Tetragonal ScAlPAs from first principles

ScAlPAs was derived from InAlPAs (I41md; itself made from InAs by substitution) by replacing In by Sc.

VASP relaxed the cell in r2SCAN, with PBE PAW potentials (Al, P, Sc_sv, As), a 450 eV cutoff, Gaussian smearing of 0.1 eV. A copy was also relaxed with PBEsol (VASP) and the machine-learned potential PET-MAD-S 1.6.

Computing times, on virtual CPUs of a shared Intel Xeon server
Method | k-points | One run
r2SCAN (VASP) | 9×9×9 | not given
PBEsol (VASP) | 9×9×9 | not given
MS2 (GPAW) | 9×9×9 | 31 min on 4 CPUs
HSE06 (VASP) | 5×5×5 | not given
PET-MAD-S 1.6 | n/a | under 1 s on 1 CPU
One run is the wall time to compute the 8-atom cell from scratch, at fixed geometry with those k-points, plus any analysis of its bands, orbitals and charges, which differs between methods.

The formation energy's elemental references include orthorhombic P. Optical values are for the mean permittivity over polarisations, from direct transitions, broadened by 0.1 eV or more, and lack excitons, local fields and phonons. They have a k-mesh of their own (14×14×14), which can leave them a few per cent off. Free electrons have Gaussian fillings of 0.2 eV here, and an assumed damping of 0.1 eV. In tests on known metals, the reflectance of orange or red light was typically 5 points off, but up to 30 in coloured ones such as copper and gold. In tests on known crystals, the index and extinction at 193 nm were typically 0.1 off, and at times 0.6.

The crystal is tetragonal, I41md (No. 109), with a = 5.362 Å, c = 10.384 Å. Its sites are Al 4a (0, 0, 0.2433); P 4a (0, 0, 0.0096); As 4a (0, 0, 0.4895); Sc 4a (0, 0, 0.7576). Sc has 3 As at 2.69 to 2.78 and 3 P at 2.62 to 2.68 Å; Al has 3 As at 2.56 to 2.68 and 3 P at 2.43 to 2.69 Å.

Property | Method and value
Formation energy (eV/atom) | r2SCAN gives −0.894, PBEsol gives −0.780, PET-MAD-S 1.6 gives −0.898
Volume per atom (Å³) | r2SCAN gives 18.66, PBEsol gives 18.27, PET-MAD-S 1.6 gives 18.71
Reflectance at 589 nm (%) | r2SCAN gives 49.3, PBEsol gives 57.4
Refractive index at 589 nm | r2SCAN gives 5.15, PBEsol gives 5.21
Extinction coefficient at 193 nm | r2SCAN gives 2.41, PBEsol gives 2.39

It has no band gap in r2SCAN. Local-orbital BLYP in the program SIESTA has no result, as it relaxes the parent to another structure.

At 0 K, PET-MAD-S 1.6 finds it unstable, with imaginary vibration at the zone centre (down to 59i cm⁻¹).